Relaxed structures: MnFeCoNi

In MnFeCoNi, every Ni atom was replaced by Pd or Pt. Each began in the structure of MnFeCoNi, and the atoms and the lattice relaxed within its symmetry.

MnFeCoPd (I-4m2), spin-polarized, not the ground state, relaxed in PBEsol (our DFT code):
{"group": "I-4m2", "cell": {"a": 3.605, "c": 7.168}, "sites": [["Co", "2c", 0, 0.5, 0.25], ["Fe", "2b", 0, 0, 0.5], ["Mn", "2a", 0, 0, 0], ["Pd", "2d", 0, 0.5, 0.75]]}

MnFeCoPt (I-4m2), spin-polarized, not the ground state, relaxed in TM (VASP):
{"group": "I-4m2", "cell": {"a": 3.623, "c": 7.245}, "sites": [["Co", "2c", 0, 0.5, 0.25], ["Fe", "2b", 0, 0, 0.5], ["Mn", "2a", 0, 0, 0], ["Pt", "2d", 0, 0.5, 0.75]]}

MnFeCoPt (I-4m2), held on the lattice of MnFeCoNi, spin-polarized, relaxed in PBEsol (our DFT code):
{"group": "I-4m2", "cell": {"a": 3.461, "c": 6.917}, "sites": [["Co", "2c", 0, 0.5, 0.25], ["Fe", "2b", 0, 0, 0.5], ["Mn", "2a", 0, 0, 0], ["Pt", "2d", 0, 0.5, 0.75]]}

MnFeCoPt (I-4m2), held on the lattice of MnFeCoNi, spin-polarized, relaxed in TM (VASP) (doubtful):
{"group": "I-4m2", "cell": {"a": 3.492, "c": 6.923}, "sites": [["Co", "2c", 0, 0.5, 0.25], ["Fe", "2b", 0, 0, 0.5], ["Mn", "2a", 0, 0, 0], ["Pt", "2d", 0, 0.5, 0.75]]}
